Crystal record: HfTiNi3W (R3m)

This crystal was derived from HfTiNi4 (F-43m) by replacing 25% of the Ni by W in an ordered pattern.

How was it computed?
Our DFT code relaxed the cell in r2SCAN, with our DFT code's soft PAW datasets, plane waves to 500 eV, Gaussian smearing of 0.1 eV. A copy was also relaxed with the hybrid HSE06 (our DFT code) and PBEsol (our DFT code).

Computing times, on virtual CPUs of a shared AMD EPYC server
Method | k-points | One run
r2SCAN (our DFT code) | 9×9×9 | 89 s on 1 CPU
PBEsol (our DFT code) | 9×9×9 | 57 s on 1 CPU
SCAN (VASP) | 9×9×9 | not given
MS1 (VASP) | 9×9×9 | not given
HSE06 (our DFT code) | 7×7×7 | 94 s on 4 CPUs
RPA@r2SCAN (VASP) | n/a | not given
One run is the wall time to compute the 6-atom cell from scratch, at fixed geometry with those k-points, plus any analysis of its bands, orbitals and charges, which differs between methods. The RPA's time for a cell covers about twenty starts of its program, on the primitive cell and several k-meshes, which count as one run.

The properties listed below are for a state with no moment on Ni. HSE06 tends to make a metal's bands too wide and its moments too large, so a GGA is often nearer to measurement. The density of states is a broadened average over interpolated bands, and can be 20% or more from the value at the Fermi level itself.

Where are the atoms?
The crystal is trigonal, R3m (No. 160, hexagonal axes), with a = 4.926 Å, c = 12.090 Å. Its sites are Ti 3a (0, 0, 0.2577); W 3a (0, 0, 0.6213); Ni 9b (0.5003, 0.0006, 0.1234); Hf 3a (0, 0, 0.0010).

What does the calculation predict?
Formation energy (eV/atom): r2SCAN gives −0.198, HSE06 gives −0.086, PBEsol gives −0.244
Volume per atom (Å³): r2SCAN gives 14.12, HSE06 gives 14.12, PBEsol gives 13.91
Bulk modulus (GPa): HSE06 gives 198, PBEsol gives 203
Density of states within 0.4 eV of E_F (states/eV per atom): r2SCAN gives 1.11, HSE06 gives 0.70, PBEsol gives 1.17
Shear modulus (GPa): HSE06 gives 67, PBEsol gives 78
Debye temperature from elasticity (K): HSE06 gives 335, PBEsol gives 360

It has no band gap in r2SCAN, and the states at the Fermi level are mainly Ni d and Ti d. It has none in HSE06 either.

What is known of its stability?
At 0 K, r2SCAN finds no imaginary vibration at the zone centre. Its r2SCAN energy of mixing from HfTiNi4 and HfTiW4 in the F-43m structure is +122 meV/atom. The RPA's numerical error is about 5 meV per atom in a crystal with a clear gap and 15 in one without, or at times three times that, so it doesn't resolve smaller differences. Its formation energies count from magnetic elements whose own energies can be 0.1 to 0.2 eV per atom off. Between two structures, the frozen 4f shell of Hf or W can add up to 5 meV per atom for each 1% by which their volumes differ. In RPA@r2SCAN (VASP), at the r2SCAN geometry, this crystal's formation energy from the elements is −0.166 eV/atom, and its energy of mixing from HfTiNi4 and HfTiW4 in the F-43m structure is 122.3 meV/atom.